Relaxed structures: SrMgSi4

In SrMgSi4, a fraction x of the Si atoms was replaced by Al. Every composition used one cell of 6 atoms with 4 of these sites, and the atoms and the lattice relaxed.

SrMgSi4 (P6/mmm), relaxed in PBEsol (VASP):
{"group": "P6/mmm", "cell": {"a": 4.471, "c": 6.61}, "sites": [["Mg", "1b", 0, 0, 0.5], ["Si", "4h", "1/3", "2/3", 0.3139], ["Sr", "1a", 0, 0, 0]]}

SrMgSi4 (P6/mmm), relaxed in vdW-DF2 (VASP):
{"group": "P6/mmm", "cell": {"a": 4.662, "c": 6.811}, "sites": [["Mg", "1b", 0, 0, 0.5], ["Si", "4h", "1/3", "2/3", 0.3163], ["Sr", "1a", 0, 0, 0]]}

SrMgAlSi3 (P3m1), relaxed in PBEsol (VASP):
{"group": "P3m1", "cell": {"a": 4.501, "c": 6.687}, "sites": [["Al", "1b", "1/3", "2/3", 0.3218], ["Mg", "1a", 0, 0, 0.508], ["Si", "1b", "1/3", "2/3", 0.7053], ["Si", "1c", "2/3", "1/3", 0.3004], ["Si", "1c", "2/3", "1/3", 0.669], ["Sr", "1a", 0, 0, 0.9955]]}

SrMgAlSi3 (P3m1), relaxed in vdW-DF2 (VASP):
{"group": "P3m1", "cell": {"a": 4.656, "c": 6.953}, "sites": [["Al", "1b", "1/3", "2/3", 0.3375], ["Mg", "1a", 0, 0, 0.5097], ["Si", "1b", "1/3", "2/3", 0.7088], ["Si", "1c", "2/3", "1/3", 0.2941], ["Si", "1c", "2/3", "1/3", 0.6523], ["Sr", "1a", 0, 0, 0.9976]]}

SrMgAl2Si2 (P-3m1), relaxed in PBEsol (VASP):
{"group": "P-3m1", "cell": {"a": 4.507, "c": 6.873}, "sites": [["Al", "2d", "1/3", "2/3", 0.3298], ["Mg", "1b", 0, 0, 0.5], ["Si", "2d", "1/3", "2/3", 0.7106], ["Sr", "1a", 0, 0, 0]]}

SrMgAl2Si2 (P-3m1), relaxed in vdW-DF2 (VASP):
{"group": "P-3m1", "cell": {"a": 4.609, "c": 7.182}, "sites": [["Al", "2d", "1/3", "2/3", 0.3441], ["Mg", "1b", 0, 0, 0.5], ["Si", "2d", "1/3", "2/3", 0.7138], ["Sr", "1a", 0, 0, 0]]}

SrMgAl3Si (P3m1), relaxed in PBEsol (VASP):
{"group": "P3m1", "cell": {"a": 4.573, "c": 6.966}, "sites": [["Al", "1b", "1/3", "2/3", 0.288], ["Al", "1b", "1/3", "2/3", 0.6912], ["Al", "1c", "2/3", "1/3", 0.3212], ["Mg", "1a", 0, 0, 0.4991], ["Si", "1c", "2/3", "1/3", 0.704], ["Sr", "1a", 0, 0, 0.9965]]}

SrMgAl3Si (P3m1), relaxed in vdW-DF2 (VASP):
{"group": "P3m1", "cell": {"a": 4.657, "c": 7.269}, "sites": [["Al", "1b", "1/3", "2/3", 0.2912], ["Al", "1b", "1/3", "2/3", 0.6786], ["Al", "1c", "2/3", "1/3", 0.3302], ["Mg", "1a", 0, 0, 0.496], ["Si", "1c", "2/3", "1/3", 0.7064], ["Sr", "1a", 0, 0, 0.9976]]}

SrMgAl4 (P6/mmm), relaxed in PBEsol (VASP):
{"group": "P6/mmm", "cell": {"a": 4.631, "c": 7.091}, "sites": [["Al", "4h", "1/3", "2/3", 0.2974], ["Mg", "1b", 0, 0, 0.5], ["Sr", "1a", 0, 0, 0]]}

SrMgAl4 (P6/mmm), relaxed in vdW-DF2 (VASP):
{"group": "P6/mmm", "cell": {"a": 4.717, "c": 7.33}, "sites": [["Al", "4h", "1/3", "2/3", 0.3035], ["Mg", "1b", 0, 0, 0.5], ["Sr", "1a", 0, 0, 0]]}
